Li2MnTeO6 (C2)

The starting structure is a calculated one from the Open Quantum Materials Database.

We optimised the atoms and lattice with plane-wave HSE06 in our DFT code, keeping the symmetry. For comparison we relaxed it with r2SCAN (our DFT code) and the machine-learned potential SevenNet-0+D3(BJ).

Computing times, on virtual CPUs of a shared AMD EPYC server
Method | k-points | One run
HSE06 (our DFT code) | 6×6×5 | 2.4 min on 4 CPUs
HSE06 (VASP) | 3×3×3 | not given
r2SCAN (our DFT code) | 6×6×5 | 2.6 min on 1 CPU
r2SCAN (our DFT code, second run) | 6×6×5 | 69 s on 1 CPU
OFR2 (VASP) | 6×6×5 | not given
HISS (our DFT code) | 3×3×3 | 1.9 min on 1 CPU
SevenNet-0+D3(BJ) | n/a | under 1 s on 1 CPU
PBEsol+DMFT (w2dynamics) | 8×8×6 | not given
One run is the wall time to compute the 10-atom cell from scratch, at fixed geometry with those k-points, plus any analysis of its bands, orbitals and charges, which differs between methods. Semilocal runs correct the energies, forces and stresses of HSE06 (VASP) and HISS (our DFT code) for a coarse k-mesh, and a single run's time leaves them out. DMFT's k-points and times are for primitive cells, which can have fewer atoms, and one run covers its bands and all the iterations of its loop.

Spin-orbit coupling is left out of the properties listed below, though the crystal holds Te. The formation energy's elemental references include antiferromagnetic fcc Mn. Bulk Li2MnTeO6 was computed with parallel spins. At its relaxed geometry under PBEsol, the lower of two antiparallel starts ends within 15 meV per magnetic atom, so the true order is left open.

data_Li2MnTeO6
_symmetry_space_group_name_H-M 'C2'
_symmetry_Int_Tables_number 5
_cell_length_a 5.138
_cell_length_b 8.537
_cell_length_c 5.28
_cell_angle_alpha 90
_cell_angle_beta 112.7
_cell_angle_gamma 90
loop_
_atom_site_label
_atom_site_fract_x
_atom_site_fract_y
_atom_site_fract_z
Li1 0 0.9995 0
Li2 0 0.3768 0
O1 0.1964 0.3735 0.7273
O2 0.2174 0.1807 0.2773
O3 0.2756 0.0511 0.7139
Mn1 0 0.5404 0.5
Te1 0 0.1987 0.5

Method | Band gap (eV) | Formation energy (eV/atom) | Spin moment per atom (μB) | Volume per atom (Å³)
HSE06 | 3.89 | −1.578 | 0.30 | 10.68
r2SCAN | 2.16 | −1.776 | 0.30 | 10.68
SevenNet-0+D3(BJ) | n/a | n/a | n/a | 10.76

In HSE06 the valence edge is mainly O p and Mn d; the conduction edge is mainly Mn d and O p. PBEsol in our DFT code disagrees on the band gap, giving 1.00 eV. Dynamical mean-field theory (PBEsol+DMFT in w2dynamics; U = 6.8 eV and J = 0.76 eV on Mn d; a static U of 8 eV on O p and 2 eV on Te p) describes the paramagnet at 600 K. Such results depend on U and J. The paramagnet is an insulator, but the Monte Carlo doesn't settle the size of its gap. It has unscreened d moments of up to 2.9 μB.

At 0 K, PBEsol in our DFT code finds it unstable, with imaginary vibration at the zone centre (down to 53i cm⁻¹).